Relaxed structures: MnCo2Zn

In MnCo2Zn, a fraction x of the Zn atoms was replaced by In. Every composition used one cell of 16 atoms with 4 of these sites, and the atoms and the lattice relaxed.

MnCo2Zn (Fm-3m), spin-polarized, relaxed in PBEsol (VASP):
{"group": "Fm-3m", "cell": {"a": 5.601}, "sites": [["Co", "8c", 0.25, 0.25, 0.25], ["Mn", "4a", 0, 0, 0], ["Zn", "4b", 0, 0, 0.5]]}

MnCo2Zn (Fm-3m), spin-polarized, relaxed in LDA (our DFT code):
{"group": "Fm-3m", "cell": {"a": 5.534}, "sites": [["Co", "8c", 0.25, 0.25, 0.25], ["Mn", "4a", 0, 0, 0], ["Zn", "4b", 0, 0, 0.5]]}

Mn4Co8Zn3In (Pm-3m), spin-polarized, relaxed in LDA (our DFT code):
{"group": "Pm-3m", "cell": {"a": 5.609}, "sites": [["Co", "8g", 0.2422, 0.2422, 0.2422], ["In", "1b", 0.5, 0.5, 0.5], ["Mn", "1a", 0, 0, 0], ["Mn", "3c", 0, 0.5, 0.5], ["Zn", "3d", 0, 0, 0.5]]}

Mn4Co8Zn3In (Pm-3m), spin-polarized, relaxed in r2SCAN (our DFT code) (doubtful):
{"group": "Pm-3m", "cell": {"a": 5.804}, "sites": [["Co", "8g", 0.2424, 0.2424, 0.2424], ["In", "1b", 0.5, 0.5, 0.5], ["Mn", "1a", 0, 0, 0], ["Mn", "3c", 0, 0.5, 0.5], ["Zn", "3d", 0, 0, 0.5]]}

Mn2Co4ZnIn (P4/mmm), spin-polarized, relaxed in PBEsol (VASP):
{"group": "P4/mmm", "cell": {"a": 4.049, "c": 5.796}, "sites": [["Co", "4i", 0, 0.5, 0.2328], ["In", "1b", 0, 0, 0.5], ["Mn", "1a", 0, 0, 0], ["Mn", "1d", 0.5, 0.5, 0.5], ["Zn", "1c", 0.5, 0.5, 0]]}

Mn2Co4ZnIn (P4/mmm), spin-polarized, relaxed in LDA (our DFT code):
{"group": "P4/mmm", "cell": {"a": 3.997, "c": 5.736}, "sites": [["Co", "4i", 0, 0.5, 0.2325], ["In", "1b", 0, 0, 0.5], ["Mn", "1a", 0, 0, 0], ["Mn", "1d", 0.5, 0.5, 0.5], ["Zn", "1c", 0.5, 0.5, 0]]}

Mn2Co4ZnIn (P4/mmm), spin-polarized, relaxed in r2SCAN (our DFT code) (doubtful):
{"group": "P4/mmm", "cell": {"a": 4.144, "c": 5.876}, "sites": [["Co", "4i", 0, 0.5, 0.2328], ["In", "1b", 0, 0, 0.5], ["Mn", "1a", 0, 0, 0], ["Mn", "1d", 0.5, 0.5, 0.5], ["Zn", "1c", 0.5, 0.5, 0]]}

Mn4Co8ZnIn3 (Pm-3m), spin-polarized, relaxed in LDA (our DFT code):
{"group": "Pm-3m", "cell": {"a": 5.748}, "sites": [["Co", "8g", 0.2396, 0.2396, 0.2396], ["In", "3c", 0, 0.5, 0.5], ["Mn", "1b", 0.5, 0.5, 0.5], ["Mn", "3d", 0, 0, 0.5], ["Zn", "1a", 0, 0, 0]]}

Mn4Co8ZnIn3 (Pm-3m), spin-polarized, relaxed in r2SCAN (our DFT code) (doubtful):
{"group": "Pm-3m", "cell": {"a": 5.934}, "sites": [["Co", "8g", 0.2406, 0.2406, 0.2406], ["In", "3c", 0, 0.5, 0.5], ["Mn", "1b", 0.5, 0.5, 0.5], ["Mn", "3d", 0, 0, 0.5], ["Zn", "1a", 0, 0, 0]]}

MnCo2In (Fm-3m), spin-polarized, relaxed in PBEsol (VASP):
{"group": "Fm-3m", "cell": {"a": 5.885}, "sites": [["Co", "8c", 0.25, 0.25, 0.25], ["In", "4b", 0, 0, 0.5], ["Mn", "4a", 0, 0, 0]]}

MnCo2In (Fm-3m), spin-polarized, relaxed in LDA (our DFT code):
{"group": "Fm-3m", "cell": {"a": 5.815}, "sites": [["Co", "8c", 0.25, 0.25, 0.25], ["In", "4b", 0, 0, 0.5], ["Mn", "4a", 0, 0, 0]]}
